Relaxed structures: NbNiGe

In NbNiGe, one Ge atom in 10 was replaced by Ga or Sb. All runs used one cell of 30 atoms, in which the atoms and the lattice relaxed.

NbNiGe (I4/mmm), relaxed in PBEsol:
{"group": "I4/mmm", "cell": {"a": 3.615, "c": 12.893}, "sites": [["Ge", "4e", 0, 0, 0.3777], ["Nb", "4e", 0, 0, 0.1727], ["Ni", "4c", 0, 0.5, 0]]}

NbNiGe (I4/mmm), relaxed in HSE06:
{"group": "I4/mmm", "cell": {"a": 3.618, "c": 12.939}, "sites": [["Ge", "4e", 0, 0, 0.3786], ["Nb", "4e", 0, 0, 0.1736], ["Ni", "4c", 0, 0.5, 0]]}

NbNiGe (I4/mmm), relaxed in HSE03:
{"group": "I4/mmm", "cell": {"a": 3.622, "c": 12.951}, "sites": [["Ge", "4e", 0, 0, 0.3787], ["Nb", "4e", 0, 0, 0.1737], ["Ni", "4c", 0, 0.5, 0]]}

Ga substituting for Ge in NbNiGe (I4/mmm), 1 in 10, relaxed in r2SCAN:
{"group": "I4", "cell": {"a": 8.122, "c": 12.967}, "sites": [["Ga", "2a", 0, 0, 0.5778], ["Ge", "2a", 0, 0, 0.8207], ["Ge", "8c", 0.1001, 0.3, 0.322], ["Ge", "8c", 0.1008, 0.3002, 0.078], ["Nb", "2a", 0, 0, 0.0266], ["Nb", "2a", 0, 0, 0.3721], ["Nb", "8c", 0.1002, 0.3, 0.873], ["Nb", "8c", 0.1004, 0.3014, 0.5274], ["Ni", "4b", 0, 0.5, 0.2003], ["Ni", "8c", 0.0997, 0.8, 0.2], ["Ni", "8c", 0.1001, 0.7996, 0.7003]]}

Ga substituting for Ge in NbNiGe (I4/mmm), 1 in 10, relaxed in PBEsol:
{"group": "I4", "cell": {"a": 8.08, "c": 12.907}, "sites": [["Ga", "2a", 0, 0, 0.577], ["Ge", "2a", 0, 0, 0.8213], ["Ge", "8c", 0.1001, 0.3001, 0.3224], ["Ge", "8c", 0.1009, 0.3001, 0.0776], ["Nb", "2a", 0, 0, 0.0268], ["Nb", "2a", 0, 0, 0.3717], ["Nb", "8c", 0.1002, 0.3001, 0.873], ["Nb", "8c", 0.1004, 0.3016, 0.5274], ["Ni", "4b", 0, 0.5, 0.2003], ["Ni", "8c", 0.0996, 0.8, 0.2], ["Ni", "8c", 0.1001, 0.7998, 0.7003]]}

Ga substituting for Ge in NbNiGe (I4/mmm), 1 in 10, relaxed in HSE06:
{"group": "I4", "cell": {"a": 8.086, "c": 12.965}, "sites": [["Ga", "2a", 0, 0, 0.578], ["Ge", "2a", 0, 0, 0.8205], ["Ge", "8c", 0.0998, 0.2998, 0.3217], ["Ge", "8c", 0.1008, 0.2999, 0.0783], ["Nb", "2a", 0, 0, 0.0254], ["Nb", "2a", 0, 0, 0.373], ["Nb", "8c", 0.1001, 0.3001, 0.8737], ["Nb", "8c", 0.1004, 0.3021, 0.5265], ["Ni", "4b", 0, 0.5, 0.2003], ["Ni", "8c", 0.0986, 0.7991, 0.7004], ["Ni", "8c", 0.1005, 0.7997, 0.2]]}

Sb substituting for Ge in NbNiGe (I4/mmm), 1 in 10, relaxed in r2SCAN:
{"group": "I4", "cell": {"a": 8.182, "c": 13.003}, "sites": [["Ge", "2a", 0, 0, 0.8229], ["Ge", "8c", 0.0992, 0.3004, 0.3218], ["Ge", "8c", 0.1041, 0.2983, 0.0794], ["Nb", "2a", 0, 0, 0.028], ["Nb", "2a", 0, 0, 0.3635], ["Nb", "8c", 0.0995, 0.2997, 0.8729], ["Nb", "8c", 0.1025, 0.3119, 0.5253], ["Ni", "4b", 0, 0.5, 0.1997], ["Ni", "8c", 0.0985, 0.7997, 0.1998], ["Ni", "8c", 0.1022, 0.7969, 0.7036], ["Sb", "2a", 0, 0, 0.5745]]}

Sb substituting for Ge in NbNiGe (I4/mmm), 1 in 10, relaxed in PBEsol:
{"group": "I4", "cell": {"a": 8.137, "c": 12.948}, "sites": [["Ge", "2a", 0, 0, 0.8234], ["Ge", "8c", 0.0992, 0.3005, 0.3222], ["Ge", "8c", 0.1042, 0.2982, 0.0789], ["Nb", "2a", 0, 0, 0.028], ["Nb", "2a", 0, 0, 0.3638], ["Nb", "8c", 0.0996, 0.2997, 0.8729], ["Nb", "8c", 0.1022, 0.3118, 0.5254], ["Ni", "4b", 0, 0.5, 0.1997], ["Ni", "8c", 0.0986, 0.7996, 0.1999], ["Ni", "8c", 0.1021, 0.7971, 0.7035], ["Sb", "2a", 0, 0, 0.574]]}

Sb substituting for Ge in NbNiGe (I4/mmm), 1 in 10, relaxed in HSE06:
{"group": "I4", "cell": {"a": 8.145, "c": 12.99}, "sites": [["Ge", "2a", 0, 0, 0.8224], ["Ge", "8c", 0.0993, 0.3007, 0.3211], ["Ge", "8c", 0.1039, 0.2987, 0.0799], ["Nb", "2a", 0, 0, 0.0275], ["Nb", "2a", 0, 0, 0.3646], ["Nb", "8c", 0.0996, 0.2995, 0.874], ["Nb", "8c", 0.1025, 0.3108, 0.5243], ["Ni", "4b", 0, 0.5, 0.1995], ["Ni", "8c", 0.0972, 0.8003, 0.1998], ["Ni", "8c", 0.105, 0.798, 0.7035], ["Sb", "2a", 0, 0, 0.576]]}

Sb substituting for Ge in NbNiGe (I4/mmm), 1 in 10, relaxed in HSE03:
{"group": "I4", "cell": {"a": 8.153, "c": 13.002}, "sites": [["Ge", "2a", 0, 0, 0.4225], ["Ge", "8c", 0.0993, 0.3006, 0.9211], ["Ge", "8c", 0.1039, 0.2986, 0.6799], ["Nb", "2a", 0, 0, 0.6273], ["Nb", "2a", 0, 0, 0.9647], ["Nb", "8c", 0.0996, 0.2995, 0.4741], ["Nb", "8c", 0.1024, 0.311, 0.1242], ["Ni", "4b", 0, 0.5, 0.2995], ["Ni", "8c", 0.0976, 0.8002, 0.7998], ["Ni", "8c", 0.104, 0.7977, 0.3035], ["Sb", "2a", 0, 0, 0.1759]]}
